Computed properties of Hf2TaNbN4 (P-6m2)

This crystal was built from Hf2TaNbN4 (P3m1; itself made from NbN by substitution) by rearranging the Hf and Ta atoms into a pattern of space group P-6m2.

How was it computed?
We optimised the atoms and lattice with plane-wave r2SCAN in VASP, keeping the symmetry. For comparison we relaxed it with the machine-learned potential PET-MAD-S 1.6.

Computing times, on virtual CPUs of a shared Intel Xeon server
Method | k-points | One run
r2SCAN (VASP) | 11×11×2 | 3.4 min on 12 CPUs
TPSS (VASP) | 11×11×2 | 23 min on 4 CPUs
PET-MAD-S 1.6 | n/a | under 1 s on 1 CPU
One run is the wall time to compute the 16-atom cell from scratch, at fixed geometry with those k-points, plus any analysis of its bands, orbitals and charges, which differs between methods.

The density of states is a broadened average over interpolated bands, and can be 20% or more from the value at the Fermi level itself.

Where are the atoms?
The crystal is hexagonal (P-6m2). Its primitive cell in extended XYZ format, in Å:
16
Lattice="1.52 -2.6326 0 -3.0399 0 0 0 0 -22.0914" pbc="T T T"
N -1.52 -0.878 -8.312
N -1.52 -0.878 -19.292
N -1.52 -0.878 -0.057
N -1.52 -0.878 -11.037
N -1.52 -0.878 -2.768
N -1.52 -0.878 -13.834
N -1.52 -0.878 -5.515
N -1.52 -0.878 -16.581
Nb 0 -1.755 -4.174
Nb 0 -1.755 -15.175
Hf 0 0 -6.946
Hf 0 -1.755 -9.675
Hf 0 -1.755 -20.72
Hf 0 0 -12.403
Ta 0 0 -17.957
Ta 0 0 -1.392

What does the calculation predict?
Property | Method and value
Formation energy (eV/atom) | r2SCAN gives −1.603, PET-MAD-S 1.6 gives −1.613
Volume per atom (Å³) | r2SCAN gives 11.05, PET-MAD-S 1.6 gives 11.04
Bulk modulus (GPa) | PET-MAD-S 1.6 gives 243
Density of states within 0.4 eV of E_F (states/eV per atom) | r2SCAN gives 0.30

It has no band gap in r2SCAN.

What is known of its stability?
At 0 K, PET-MAD-S 1.6 finds no imaginary vibration in a supercell of 64 atoms. In r2SCAN another ordering, of space group P3m1, lies 8 meV/atom lower.